Trigonal Ti3CuAl2 from first principles

Ti3CuAl2 was modelled from Ag3CuAl2 (P3m1; itself made from Ag by substitution) by replacing Ag by Ti.

Method
The geometry is from r2SCAN (our DFT code, 500 eV cutoff) under symmetry constraints. Values from PBEsol (our DFT code) follow a separate relaxation.

Computing times, on virtual CPUs of a shared Intel Xeon server
Method | k-points | One run
r2SCAN (our DFT code) | 14×14×3 | 1.7 min on 1 CPU
PBEsol (our DFT code) | 14×14×3 | 69 s on 1 CPU
r2SCAN-L (VASP) | 14×14×3 | not given
r2SCAN+SOC (our DFT code) | 14×14×3 | 4.2 min on 1 CPU
HSE06 (our DFT code) | 11×11×3 | 1.7 min on 4 CPUs
HSE12s+SOC (our DFT code) | 11×11×3 | 5.9 min on 12 CPUs
One run is the wall time to compute the 6-atom cell from scratch, at fixed geometry with those k-points, plus any analysis of its bands, orbitals and charges, which differs between methods.

The plasma energy is the unscreened one, from the bands' slopes on the Fermi surface, which was sampled on a fine grid of its own, and not on the k-mesh. It is not the plasmon's energy, which is shifted by transitions between bands. Among metals that have been measured, Drude fits to optical data mostly come within 10% of such values for simple and noble metals. They are up to about 40% lower for transition metals and their compounds, and lower still for strongly correlated ones. The mean over directions is a root mean square, and can be far from the value in any one direction: here the values in the basal plane and along c differ by a factor of up to 2.9. The product ρλ of resistivity and mean free path follows from the Fermi surface alone, which was sampled on a fine grid of its own, and not on the k-mesh. It assumes one mean free path λ for all electrons, and gives neither ρ nor λ by itself. The smaller it is, the less resistivity a thin film's or wire's surfaces add. As a guide to real films it is rough: among metals that have been measured, fits to resistivity against thickness match it for some, and are larger for most, at times tenfold. The mean over directions is a harmonic one, and can be far from the value in any one direction: here the values in the basal plane and along c differ by a factor of up to 6.0.

Structure
The crystal is trigonal (P3m1). Its primitive cell in extended XYZ format, in Å:
6
Lattice="2.8939 0 0 -1.4469 2.5062 0 0 0 13.1683" pbc="T T T"
Al 1.447 0.835 5.514
Al 0 0 7.729
Cu 0 0 12.059
Ti 1.447 0.835 1.007
Ti 0 0 3.237
Ti 1.447 0.835 9.958

Properties
Property | Method and value
Formation energy (eV/atom) | r2SCAN gives −0.037, PBEsol gives −0.044
Volume per atom (Å³) | r2SCAN gives 15.92, PBEsol gives 15.63
Drude plasma energy (mean over directions), in eV | r2SCAN gives 3.49, PBEsol gives 3.45
Resistivity times mean free path, ρλ (mean over directions), in 10⁻¹⁶ Ω m² | r2SCAN gives 11.2, PBEsol gives 11.3

It has no band gap in r2SCAN, and the states at the Fermi level are mainly Ti d. It has none in HSE06 or HSE12s+SOC either.

Stability
At 0 K, PBEsol finds an imaginary vibration in a supercell of 300 atoms, which may only come from too few k-points.